Relaxed structures: Sr2BN2Br

One point defect at a time was put into Sr2BN2Br: N vacancy; Sr vacancy. The perfect cell has 24 atoms. Its lattice was held, and the atoms relaxed.

A neutral N vacancy in Sr2BN2Br (R-3m), 24-atom cell, spin-polarized, relaxed in PBEsol (VASP):
{"group": "R3m", "cell": {"a": 8.171, "c": 26.436}, "sites": [["B", "3a", 0, 0, 0.0061], ["B", "9b", 0.0021, 0.501, 0.9995], ["Br", "3a", 0, 0, 0.4998], ["Br", "9b", 0.1674, 0.3348, 0.8319], ["N", "3a", 0, 0, 0.9558], ["N", "9b", 0.0015, 0.5007, 0.9486], ["N", "9b", 0.0028, 0.5014, 0.0506], ["Sr", "3a", 0, 0, 0.2502], ["Sr", "3a", 0, 0, 0.747], ["Sr", "9b", 0.1671, 0.3343, 0.5871], ["Sr", "9b", 0.1682, 0.3364, 0.079]]}

A neutral Sr vacancy in Sr2BN2Br (R-3m), 24-atom cell, spin-polarized, relaxed in PBEsol (VASP):
{"group": "R3m", "cell": {"a": 8.171, "c": 26.436}, "sites": [["B", "3a", 0, 0, 0.4978], ["B", "9b", 0.1804, 0.3609, 0.8365], ["Br", "3a", 0, 0, 0.9966], ["Br", "9b", 0.1683, 0.3366, 0.3309], ["N", "3a", 0, 0, 0.4469], ["N", "3a", 0, 0, 0.5488], ["N", "9b", 0, 0.5, 0.5533], ["N", "9b", 0.198, 0.396, 0.7867], ["Sr", "3a", 0, 0, 0.2533], ["Sr", "9b", 0.0059, 0.503, 0.2491], ["Sr", "9b", 0.1695, 0.339, 0.0785]]}
